Computed properties of AsSbSTe2 (Pm)

AsSbSTe2 was built from BiSbSTe2 (Pm; itself made from BiSbTe3 by substitution) by replacing Bi by As.

How was it computed?
Structure relaxed by PBEsol in the program VASP. Also run on that structure: r2SCAN (VASP). Relaxed separately: the machine-learned potential MACE-MPA-0.

Computing times, on virtual CPUs of a shared server
Method | k-points | One run
PBEsol (VASP) | 5×8×3 | 3.4 min on 1 CPU
r2SCAN (VASP) | 5×8×3 | 5.8 min on 2 CPUs
MACE-MPA-0 | n/a | under 1 s on 1 CPU
One run is the wall time to compute the 10-atom cell from scratch, at fixed geometry with those k-points, plus any analysis of its bands, orbitals and charges, which differs between methods.

A machine-learned potential finds that this structure, once disturbed, distorts and gains at least 7 meV per atom. Spin-orbit coupling is left out of the properties listed below, though the crystal holds Te. The formation energy's elemental references include the S8 molecule.

Where are the atoms?
The crystal is monoclinic (Pm). Its primitive cell in JSON:
{"lattice_angstrom": [[6.9617, 0.0, 0.0431], [0.0, 4.0369, 0.0], [-2.4716, 0.0, 9.7698]], "species": ["S", "S", "Sb", "Sb", "Te", "Te", "Te", "Te", "As", "As"], "fractional": [[0.7852, 0.0, 0.3376], [0.726, 0.5, 0.6768], [0.4229, 0.0, 0.2127], [0.8901, 0.5, 0.1873], [0.0008, 0.0, 0.9898], [0.1995, 0.0, 0.6349], [0.4919, 0.5, 0.9778], [0.3079, 0.5, 0.3895], [0.615, 0.0, 0.8117], [0.0607, 0.5, 0.7818]]}

What does the calculation predict?
Property | PBEsol | MACE-MPA-0 | r2SCAN
Band gap (eV) | 0.08 | n/a | 0.17
Formation energy (eV/atom) | −0.070 | −0.086 | n/a
Volume per atom (Å³) | 27.50 | 31.11 | n/a

What is known of its stability?
At 0 K, MACE-MPA-0 finds it unstable, with imaginary vibration at the zone centre (down to 78i cm⁻¹).